Relaxed structures: GeSi11

The amount of Al in GeSi11 was varied, by putting it in place of one Si atom (site 3 of 6) in cells of 24 and 12 atoms. In each cell the atoms and the lattice relaxed.

Al substituting for Si (site 3 of 6) in GeSi11 (P-4m2), 4.55% Al, relaxed in PBE (VASP):
24
Lattice="-3.8834 3.8832 0 -3.8834 -3.8832 0 3.8834 0 16.6341" pbc="T T T"
Ge -3.883 0 0.003
Si -5.85 0 1.4
Si -1.917 0 1.4
Si -1.942 -1.942 2.773
Si -1.942 1.942 2.773
Si -3.883 -1.895 4.13
Si -3.883 1.895 4.13
Si -3.883 0 5.565
Al 0 0 5.563
Si -5.78 0 6.999
Si -1.986 0 6.999
Si -1.942 -1.942 8.353
Si -1.942 1.942 8.353
Si 0 -1.919 9.731
Si 0 1.919 9.731
Si -3.883 0 11.071
Si 0 0 11.115
Si -1.954 0 12.46
Si 1.954 0 12.46
Si -1.942 -1.942 13.825
Si -1.942 1.942 13.825
Si 0 -1.929 15.183
Si 0 1.929 15.183
Ge -3.883 0 16.587

Al substituting for Si (site 3 of 6) in GeSi11 (P-4m2), 9.09% Al, relaxed in PBE (VASP):
12
Lattice="3.8798 0 0 0 3.8792 0 0 0 16.8554" pbc="T T T"
Si 1.94 0 1.354
Si 1.94 1.94 2.73
Si 0 1.94 4.071
Al 0 0 5.637
Si 1.94 0 7.203
Si 1.94 1.94 8.542
Si 0 1.94 9.924
Si 0 0 11.282
Si 1.94 0 12.648
Si 1.94 1.94 14.011
Si 0 1.94 15.366
Ge 0 0 16.793
